IrCoNiAl3 (Amm2)

The starting structure is that of NiAl (Pm-3m), with 1/3 of the Ni replaced by Ir and 1/3 of the Ni replaced by Co in one ordered arrangement.

Method
We optimised the atoms and lattice with plane-wave r2SCAN in our DFT code, keeping the symmetry. We then ran the hybrid HSE06 (our DFT code) on the result. For comparison we relaxed it with PBEsol (our DFT code) and the machine-learned potential SevenNet-l3i5.

Computing times, on virtual CPUs of a shared AMD EPYC server
Method | k-points | One run
r2SCAN (our DFT code) | 14×10×10 | 2 min on 2 CPUs
r2SCAN (VASP) | 14×10×10 | not given
PBEsol (our DFT code) | 14×10×10 | 2 min on 1 CPU
r2SCAN (our DFT code, second run) | 14×10×10 | 2.3 min on 4 CPUs
v2-sregTM (VASP) | 14×10×10 | not given
HSE06 (our DFT code) | 13×10×10 | 74 s on 16 CPUs
SevenNet-l3i5 | n/a | under 1 s on 1 CPU
PBEsol+DMFT (w2dynamics) | 12×10×10 | not given
One run is the wall time to compute the 6-atom cell from scratch, at fixed geometry with those k-points, plus any analysis of its bands, orbitals and charges, which differs between methods. DMFT's k-points and times are for primitive cells, which can have fewer atoms, and one run covers its bands and all the iterations of its loop.

r2SCAN tends to overstate a metal's moments. HSE06 tends to make a metal's bands too wide and its moments too large, so a GGA is often nearer to measurement. The density of states is a broadened average over interpolated bands, and can be 20% or more from the value at the Fermi level itself. The spins were started parallel, and another order may lie lower.

Structure
data_IrCoNiAl3
_symmetry_space_group_name_H-M 'Amm2'
_symmetry_Int_Tables_number 38
_cell_length_a 2.923
_cell_length_b 4.119
_cell_length_c 12.335
_cell_angle_alpha 90
_cell_angle_beta 90
_cell_angle_gamma 90
loop_
_atom_site_label
_atom_site_fract_x
_atom_site_fract_y
_atom_site_fract_z
Al1 0.5 0 0.4934
Al2 0.5 0 0.8374
Al3 0.5 0 0.1698
Co1 0 0 0.3343
Ni1 0 0 0.0009
Ir1 0 0 0.6641

Stability
At 0 K, PBEsol finds almost no stiffness against one strain.

Properties
Property | r2SCAN | HSE06 | PBEsol | SevenNet-l3i5
Formation energy (eV/atom) | −0.753 | n/a | −0.714 | −0.766
Spin moment per atom (μB) | 0.20 | 0.24 | 0.05 | n/a
Volume per atom (Å³) | 12.38 | n/a | 12.24 | 12.59
Bulk modulus (GPa) | n/a | n/a | n/a | 191
Density of states at E_F (states/eV per atom) | 0.25 | 0.18 | 0.52 | n/a
Highest phonon at Γ (cm⁻¹) | n/a | n/a | 388 | 380

It has no band gap in r2SCAN. It has none in HSE06 either. Dynamical mean-field theory (PBEsol+DMFT in w2dynamics; U = 7.3 eV and J = 0.88 eV on Co d; U = 8.5 eV and J = 0.93 eV on Ni d) describes the paramagnet at 600 K. Such results depend on U and J. The paramagnet is a Fermi liquid. It has a mass enhancement of 1.4 and no large unscreened d moment.